Relaxed structures: Ti2CrCN2

Films of Ti2CrCN2 were cut with (001) or (010) faces. Each has the bulk's composition, and bare surfaces. Indices refer to the conventional cell of the ordered crystal (Immm). The in-plane lattice was held at the bulk's, and all atoms relaxed.

The (001) surface of Ti2CrCN2 (Immm), 13.3 Å film, spin-polarized, relaxed in r2SCAN:
18
Lattice="2.9956 0 0 0 4.2197 0 0 0 24.7478" pbc="T T F"
N 0 2.11 6.422
Ti 0 0 6.516
Cr 1.498 2.11 7.802
C 1.498 0 7.854
Ti 0 0 9.349
N 0 2.11 9.387
N 1.498 0 10.901
Ti 1.498 2.11 10.893
Cr 0 0 12.374
C 0 2.11 12.374
N 1.498 0 13.847
Ti 1.498 2.11 13.855
Ti 0 0 15.399
N 0 2.11 15.361
C 1.498 0 16.894
Cr 1.498 2.11 16.946
Ti 0 0 18.232
N 0 2.11 18.325

The (001) surface of Ti2CrCN2 (Immm), 13.3 Å film, spin-polarized, relaxed in PBEsol:
18
Lattice="2.9795 0 0 0 4.163 0 0 0 24.7478" pbc="T T F"
N 0 2.081 6.526
Ti 0 0 6.607
C 1.49 0 7.926
Cr 1.49 2.081 7.869
Ti 0 0 9.42
N 0 2.081 9.427
N 1.49 0 10.932
Ti 1.49 2.081 10.918
Cr 0 0 12.374
C 0 2.081 12.374
N 1.49 0 13.816
Ti 1.49 2.081 13.83
Ti 0 0 15.328
N 0 2.081 15.321
C 1.49 0 16.822
Cr 1.49 2.081 16.879
Ti 0 0 18.141
N 0 2.081 18.222

The (010) surface of Ti2CrCN2 (Immm), 8.3 Å film, spin-polarized, relaxed in r2SCAN:
24
Lattice="2.9956 0 0 0 8.9896 0 0 0 19.2441" pbc="T T F"
C 0 0 6.362
N 0 3.001 6.475
Cr 1.498 4.495 6.522
N 0 5.988 6.475
Ti 1.498 1.509 6.551
Ti 1.498 7.48 6.551
Cr 0 0 8.519
N 1.498 1.471 8.524
N 1.498 7.519 8.524
Ti 0 3.052 8.588
C 1.498 4.495 8.591
Ti 0 5.938 8.588
C 0 0 10.653
Ti 1.498 1.443 10.656
N 0 3.024 10.72
Cr 1.498 4.495 10.725
N 0 5.966 10.72
Ti 1.498 7.547 10.656
Cr 0 0 12.722
Ti 0 2.986 12.694
Ti 0 6.004 12.694
N 1.498 1.494 12.769
N 1.498 7.496 12.769
C 1.498 4.495 12.882

The (010) surface of Ti2CrCN2 (Immm), 8.3 Å film, spin-polarized, relaxed in PBEsol:
24
Lattice="2.9795 0 0 0 8.8472 0 0 0 19.2441" pbc="T T F"
C 0 0 6.402
N 0 3.004 6.501
N 0 5.843 6.501
Ti 1.49 1.503 6.58
Ti 1.49 7.344 6.58
Cr 1.49 4.424 6.661
Cr 0 0 8.537
N 1.49 1.443 8.531
N 1.49 7.404 8.531
Ti 0 2.98 8.623
C 1.49 4.424 8.623
Ti 0 5.867 8.623
C 0 0 10.621
Ti 1.49 1.444 10.621
Ti 1.49 7.404 10.621
N 0 2.98 10.713
Cr 1.49 4.424 10.707
N 0 5.867 10.713
Cr 0 0 12.583
N 1.49 1.419 12.743
Ti 0 2.921 12.664
Ti 0 5.927 12.664
N 1.49 7.428 12.743
C 1.49 4.424 12.842
